Relaxed structures: Sc2SnO2

In Sc2SnO2, a fraction x of the Sn atoms was replaced by Ge. Every composition used one cell of 10 atoms with 2 of these sites, and the atoms and the lattice relaxed.

Sc2SnO2 (I4/mmm), relaxed in r2SCAN (VASP):
{"group": "I4/mmm", "cell": {"a": 3.587, "c": 13.323}, "sites": [["O", "4d", 0, 0.5, 0.25], ["Sc", "4e", 0, 0, 0.3266], ["Sn", "2a", 0, 0, 0]]}

Sc4SnGeO4 (Cmmm), unstable to distortion according to a learned potential, relaxed in PBEsol (GPAW):
{"group": "Cmmm", "cell": {"a": 4.995, "b": 12.906, "c": 4.995}, "sites": [["Ge", "2a", 0, 0, 0], ["O", "8m", 0.25, 0.25, 0.2499], ["Sc", "4i", 0, 0.3294, 0], ["Sc", "4j", 0, 0.1706, 0.5], ["Sn", "2c", 0, 0.5, 0.5]]}

Sc2GeO2 (I4/mmm), relaxed in r2SCAN (VASP):
{"group": "I4/mmm", "cell": {"a": 3.538, "c": 12.742}, "sites": [["Ge", "2a", 0, 0, 0], ["O", "4d", 0, 0.5, 0.25], ["Sc", "4e", 0, 0, 0.3319]]}

Sc2GeO2 (I4/mmm), relaxed in PBEsol (GPAW):
{"group": "I4/mmm", "cell": {"a": 3.508, "c": 12.604}, "sites": [["Ge", "2a", 0, 0, 0], ["O", "4d", 0, 0.5, 0.25], ["Sc", "4e", 0, 0, 0.3322]]}
